Relaxed structures: Mo2Pd3

The outermost plane of Pd on both faces of a (001) film of Mo2Pd3 was replaced by Ni, Ag or Pt. The film has 5 atoms in its cell. They relaxed, at the in-plane lattice that an earlier step gave it.

A (001) film of Mo2Pd3, about 10 Å thick ({100} on the underlying cubic axes), relaxed in PBEsol (GPAW):
5
Lattice="2.7169 0 0 0 2.7169 0 0 0 20.8627" pbc="T T F"
Pd 1.358 1.358 6.542
Mo 0 0 8.408
Pd 1.358 1.358 10.431
Mo 0 0 12.455
Pd 1.358 1.358 14.321

A (001) film of Mo2Pd3, about 10 Å thick ({100} on the underlying cubic axes), relaxed in r2SCAN (VASP):
5
Lattice="2.7169 0 0 0 2.7169 0 0 0 20.8627" pbc="T T F"
Pd 1.358 1.358 6.472
Mo 0 0 8.373
Pd 1.358 1.358 10.431
Mo 0 0 12.49
Pd 1.358 1.358 14.391

A (001) film of Mo2Pd3, about 10 Å thick ({100} on the underlying cubic axes), with Ni for the outermost Pd, relaxed in PBEsol (GPAW):
5
Lattice="2.7169 0 0 0 2.7169 0 0 0 20.7786" pbc="T T F"
Ni 1.358 1.358 6.716
Mo 0 0 8.343
Pd 1.358 1.358 10.389
Mo 0 0 12.435
Ni 1.358 1.358 14.062

A (001) film of Mo2Pd3, about 10 Å thick ({100} on the underlying cubic axes), with Ni for the outermost Pd, relaxed in r2SCAN (VASP):
5
Lattice="2.7169 0 0 0 2.7169 0 0 0 20.7786" pbc="T T F"
Ni 1.358 1.358 6.664
Mo 0 0 8.311
Pd 1.358 1.358 10.389
Mo 0 0 12.468
Ni 1.358 1.358 14.115

A (001) film of Mo2Pd3, about 10 Å thick ({100} on the underlying cubic axes), with Ag for the outermost Pd, relaxed in PBEsol (GPAW):
5
Lattice="2.7169 0 0 0 2.7169 0 0 0 20.7786" pbc="T T F"
Ag 1.358 1.358 6.244
Mo 0 0 8.363
Pd 1.358 1.358 10.389
Mo 0 0 12.415
Ag 1.358 1.358 14.534

A (001) film of Mo2Pd3, about 10 Å thick ({100} on the underlying cubic axes), with Ag for the outermost Pd, relaxed in r2SCAN (VASP):
5
Lattice="2.7169 0 0 0 2.7169 0 0 0 20.7786" pbc="T T F"
Ag 1.358 1.358 6.146
Mo 0 0 8.329
Pd 1.358 1.358 10.389
Mo 0 0 12.45
Ag 1.358 1.358 14.633

A (001) film of Mo2Pd3, about 10 Å thick ({100} on the underlying cubic axes), with Pt for the outermost Pd, relaxed in PBEsol (GPAW):
5
Lattice="2.7169 0 0 0 2.7169 0 0 0 20.7786" pbc="T T F"
Pt 1.358 1.358 6.498
Mo 0 0 8.348
Pd 1.358 1.358 10.389
Mo 0 0 12.431
Pt 1.358 1.358 14.281

A (001) film of Mo2Pd3, about 10 Å thick ({100} on the underlying cubic axes), with Pt for the outermost Pd, relaxed in r2SCAN (VASP):
5
Lattice="2.7169 0 0 0 2.7169 0 0 0 20.7786" pbc="T T F"
Pt 1.358 1.358 6.436
Mo 0 0 8.314
Pd 1.358 1.358 10.389
Mo 0 0 12.464
Pt 1.358 1.358 14.342
